Relaxed structures: TiNbMo2Al12

One point defect at a time was put into TiNbMo2Al12: Al vacancy (next to 8 Al and 4 Mo); Mo-on-Al antisite (next to 8 Al, 2 Nb and 2 Ti); Mo vacancy. The perfect cell has 32 atoms. Its lattice was held, and the atoms relaxed.

TiNbMo2Al12 (I4/mmm), relaxed in r2SCAN:
{"group": "I4/mmm", "cell": {"a": 5.378, "c": 16.849}, "sites": [["Al", "4c", 0, 0.5, 0], ["Al", "4e", 0, 0, 0.2509], ["Al", "16m", 0.2489, 0.2489, 0.1252], ["Mo", "4d", 0, 0.5, 0.25], ["Nb", "2b", 0, 0, 0.5], ["Ti", "2a", 0, 0, 0]]}

TiNbMo2Al12 (I4/mmm), relaxed in PBEsol:
{"group": "I4/mmm", "cell": {"a": 5.366, "c": 16.839}, "sites": [["Al", "4c", 0, 0.5, 0], ["Al", "4e", 0, 0, 0.251], ["Al", "16m", 0.2489, 0.2489, 0.1252], ["Mo", "4d", 0, 0.5, 0.25], ["Nb", "2b", 0, 0, 0.5], ["Ti", "2a", 0, 0, 0]]}

A neutral Al vacancy (next to 8 Al and 4 Mo) in TiNbMo2Al12 (I4/mmm), 32-atom cell, relaxed in r2SCAN:
{"group": "Amm2", "cell": {"a": 7.606, "b": 7.606, "c": 16.849}, "sites": [["Al", "2a", 0, 0, 0.7493], ["Al", "2b", 0.5, 0, 0.2494], ["Al", "2b", 0.5, 0, 0.7508], ["Al", "4c", 0.2458, 0, 0.1297], ["Al", "4c", 0.2471, 0, 0.37], ["Al", "4c", 0.2482, 0, 0.8743], ["Al", "4c", 0.2498, 0, 0.6256], ["Al", "4d", 0, 0.2458, 0.1296], ["Al", "4d", 0, 0.2467, 0.37], ["Al", "4e", 0.5, 0.2483, 0.3744], ["Al", "4e", 0.5, 0.2499, 0.6257], ["Al", "8f", 0.2487, 0.2499, 0.0002], ["Mo", "8f", 0.255, 0.2445, 0.7501], ["Nb", "2a", 0, 0, 0.4982], ["Nb", "2b", 0.5, 0, 0.0001], ["Ti", "2a", 0, 0, 0.0018], ["Ti", "2b", 0.5, 0, 0.4999]]}

A neutral Al vacancy (next to 8 Al and 4 Mo) in TiNbMo2Al12 (I4/mmm), 32-atom cell, relaxed in PBEsol:
{"group": "Amm2", "cell": {"a": 7.589, "b": 7.589, "c": 16.839}, "sites": [["Al", "2a", 0, 0, 0.7492], ["Al", "2b", 0.5, 0, 0.2493], ["Al", "2b", 0.5, 0, 0.7509], ["Al", "4c", 0.2455, 0, 0.1299], ["Al", "4c", 0.2467, 0, 0.3698], ["Al", "4c", 0.248, 0, 0.8744], ["Al", "4c", 0.2497, 0, 0.6255], ["Al", "4d", 0, 0.2454, 0.1298], ["Al", "4d", 0, 0.2462, 0.3697], ["Al", "4e", 0.5, 0.2482, 0.3745], ["Al", "4e", 0.5, 0.25, 0.6256], ["Al", "8f", 0.2486, 0.2499, 0.0002], ["Mo", "8f", 0.2547, 0.2447, 0.7501], ["Nb", "2a", 0, 0, 0.4982], ["Nb", "2b", 0.5, 0, 0.0001], ["Ti", "2a", 0, 0, 0.0018], ["Ti", "2b", 0.5, 0, 0.4999]]}

A neutral Mo-on-Al antisite (next to 8 Al, 2 Nb and 2 Ti) in TiNbMo2Al12 (I4/mmm), 32-atom cell, relaxed in r2SCAN:
{"group": "C2/m", "cell": {"a": 7.606, "b": 16.849, "c": 7.606, "beta": 90.0}, "sites": [["Al", "2a", 0, 0, 0], ["Al", "2b", 0, 0.5, 0], ["Al", "2c", 0, 0, 0.5], ["Al", "8j", 0.001, 0.1256, 0.2505], ["Al", "8j", 0.0011, 0.3756, 0.7468], ["Al", "8j", 0.2466, 0.3755, 0.5011], ["Al", "8j", 0.2494, 0.3744, 0.999], ["Al", "8j", 0.2498, 0.2509, 0.2511], ["Mo", "2d", 0, 0.5, 0.5], ["Mo", "4g", 0, 0.2506, 0], ["Mo", "4h", 0, 0.2479, 0.5], ["Nb", "4i", 0.2478, 0, 0.7522], ["Ti", "4i", 0.2481, 0, 0.2479]]}

A neutral Mo-on-Al antisite (next to 8 Al, 2 Nb and 2 Ti) in TiNbMo2Al12 (I4/mmm), 32-atom cell, relaxed in PBEsol:
{"group": "C2/m", "cell": {"a": 7.589, "b": 16.839, "c": 7.589, "beta": 90.0}, "sites": [["Al", "2a", 0, 0, 0], ["Al", "2b", 0, 0.5, 0], ["Al", "2c", 0, 0, 0.5], ["Al", "8j", 0.001, 0.1256, 0.2506], ["Al", "8j", 0.0011, 0.3757, 0.7468], ["Al", "8j", 0.2466, 0.3756, 0.5011], ["Al", "8j", 0.2493, 0.3745, 0.999], ["Al", "8j", 0.2498, 0.2509, 0.2511], ["Mo", "2d", 0, 0.5, 0.5], ["Mo", "4g", 0, 0.2505, 0], ["Mo", "4h", 0, 0.2481, 0.5], ["Nb", "4i", 0.2482, 0, 0.7518], ["Ti", "4i", 0.2487, 0, 0.2485]]}

A neutral Mo vacancy in TiNbMo2Al12 (I4/mmm), 32-atom cell, relaxed in r2SCAN:
{"group": "C222", "cell": {"a": 7.606, "b": 16.849, "c": 7.606}, "sites": [["Al", "4g", 0, 0.2504, 0], ["Al", "4h", 0, 0.252, 0.5], ["Al", "8l", 0.0007, 0.3753, 0.7483], ["Al", "8l", 0.001, 0.1237, 0.7489], ["Al", "8l", 0.2401, 0.4992, 0.2407], ["Al", "8l", 0.2485, 0.125, 0.9991], ["Al", "8l", 0.249, 0.1238, 0.5008], ["Mo", "2a", 0, 0, 0], ["Mo", "2c", 0, 0.5, 0.5], ["Mo", "2d", 0, 0, 0.5], ["Nb", "4k", 0.25, 0.25, 0.2494], ["Ti", "4k", 0.25, 0.25, 0.7505]]}

A neutral Mo vacancy in TiNbMo2Al12 (I4/mmm), 32-atom cell, relaxed in PBEsol:
{"group": "C222", "cell": {"a": 7.589, "b": 16.839, "c": 7.589}, "sites": [["Al", "4g", 0, 0.2502, 0], ["Al", "4h", 0, 0.2519, 0.5], ["Al", "8l", 0.0007, 0.3751, 0.7481], ["Al", "8l", 0.001, 0.1236, 0.7487], ["Al", "8l", 0.2394, 0.4992, 0.24], ["Al", "8l", 0.2484, 0.1251, 0.999], ["Al", "8l", 0.249, 0.1237, 0.5008], ["Mo", "2a", 0, 0, 0], ["Mo", "2c", 0, 0.5, 0.5], ["Mo", "2d", 0, 0, 0.5], ["Nb", "4k", 0.25, 0.25, 0.2494], ["Ti", "4k", 0.25, 0.25, 0.7505]]}
